Crystal record: Zr2CO (P4mm)

Zr2CO was derived from Zr2CN (P4mm; itself made from ZrN by substitution) by replacing N by O.

The geometry is from r2SCAN (our DFT code, 500 eV cutoff) under symmetry constraints. Values from PBEsol (our DFT code) and the machine-learned potential SevenNet-l3i5 follow a separate relaxation.

Computing times, on virtual CPUs of a shared AMD EPYC server
Method | k-points | One run
r2SCAN (our DFT code) | 10×10×2 | 53 s on 1 CPU
PBEsol (our DFT code) | 10×10×2 | 39 s on 1 CPU
SCAN (GPAW) | 10×10×2 | not given
HSE06 (our DFT code) | 10×10×2 | 2.3 min on 4 CPUs
SevenNet-l3i5 | n/a | under 1 s on 1 CPU
One run is the wall time to compute the 12-atom cell from scratch, at fixed geometry with those k-points, plus any analysis of its bands, orbitals and charges, which differs between methods.

A machine-learned potential finds that this structure, once disturbed, distorts and gains at least 5 meV per atom. The formation energy's elemental references include diamond-cubic C. The density of states is a broadened average over interpolated bands, and can be 20% or more from the value at the Fermi level itself.

{"space_group": "P4mm (No. 99)", "abc_angstrom": [3.284, 3.284, 13.996], "angles": [90, 90, 90], "sites": [["C", "1a", 0, 0, 0.0019], ["C", "1b", 0.5, 0.5, 0.5028], ["C", "1b", 0.5, 0.5, 0.828], ["O", "1b", 0.5, 0.5, 0.1703], ["O", "1a", 0, 0, 0.3304], ["O", "1a", 0, 0, 0.6658], ["Zr", "1a", 0, 0, 0.1586], ["Zr", "1b", 0.5, 0.5, 0.3431], ["Zr", "1a", 0, 0, 0.4987], ["Zr", "1b", 0.5, 0.5, 0.665], ["Zr", "1a", 0, 0, 0.8384], ["Zr", "1b", 0.5, 0.5, 0.9969]]}

At 0 K, PBEsol finds no imaginary vibration at the zone centre.

Formation energy (eV/atom): r2SCAN gives −1.887, PBEsol gives −1.803, SevenNet-l3i5 gives −1.645
Volume per atom (Å³): r2SCAN gives 12.58, PBEsol gives 12.24, SevenNet-l3i5 gives 12.99
Bulk modulus (GPa): PBEsol gives 225, SevenNet-l3i5 gives 217
Density of states within 0.4 eV of E_F (states/eV per atom): r2SCAN gives 0.30, PBEsol gives 0.32

It has no band gap in r2SCAN, and the states at the Fermi level are mainly Zr d. It has none in HSE06 either.